Monoclinic Na2Li2MoO4 from first principles

Na2Li2MoO4 was built from Na2Li2IrO4 (C2/m) by replacing Ir by Mo.

How was it computed?
Our DFT code relaxed the cell in r2SCAN, with our DFT code's soft PAW datasets, plane waves to 500 eV, Gaussian smearing of 0.1 eV. A copy was also relaxed with PBEsol (our DFT code) and the machine-learned potential PET-OMat-S.

Computing times, on virtual CPUs of a shared Intel Xeon server
Method | k-points | One run
r2SCAN (our DFT code) | 11×11×11 | 4 min on 2 CPUs
r2SCAN (VASP) | 11×11×11 | not given
PBEsol (our DFT code) | 11×11×11 | 2.3 min on 2 CPUs
r2SCAN (our DFT code, second run) | 11×11×11 | 78 s on 4 CPUs
HISS (our DFT code) | 6×6×6 | 2 min on 4 CPUs
HSE06 (our DFT code) | 10×10×10 | 2 min on 16 CPUs
HSE06 (VASP) | 6×6×6 | not given
PET-OMat-S | n/a | under 1 s on 1 CPU
One run is the wall time to compute the 9-atom cell from scratch, at fixed geometry with those k-points, plus any analysis of its bands, orbitals and charges, which differs between methods.

The density of states is a broadened average over interpolated bands, and can be 20% or more from the value at the Fermi level itself. Bulk Na2Li2MoO4 was computed with parallel spins. At its relaxed geometry under PBEsol, the lower of two antiparallel starts ends within 15 meV per magnetic atom, so the true order is left open.

Where are the atoms?
data_Na2Li2MoO4
_symmetry_space_group_name_H-M 'C2/m'
_symmetry_Int_Tables_number 12
_cell_length_a 10.704
_cell_length_b 3.196
_cell_length_c 7.631
_cell_angle_alpha 90
_cell_angle_beta 127.99
_cell_angle_gamma 90
loop_
_atom_site_label
_atom_site_fract_x
_atom_site_fract_y
_atom_site_fract_z
Li1 0.3449 0 0.6215
O1 0.2143 0 0.302
O2 0.4379 0 0.1094
Na1 0.1733 0 0.7865
Mo1 0 0 0

What is known of its stability?
At 0 K, PET-OMat-S finds it unstable, with imaginary vibration at the zone centre (down to 224i cm⁻¹).

What does the calculation predict?
Property | r2SCAN | PBEsol | PET-OMat-S
Formation energy (eV/atom) | −1.935 | −1.774 | n/a
Spin moment per atom (μB) | 0.22 | 0.22 | n/a
Volume per atom (Å³) | 11.43 | 11.41 | 11.95
Density of states at E_F (states/eV per atom) | 0.36 | 0.36 | n/a

It has no band gap in r2SCAN, and the states at the Fermi level are mainly Mo d and O p. PBEsol+DMFT in the program w2dynamics has no result, as its Monte Carlo chains stayed in different states.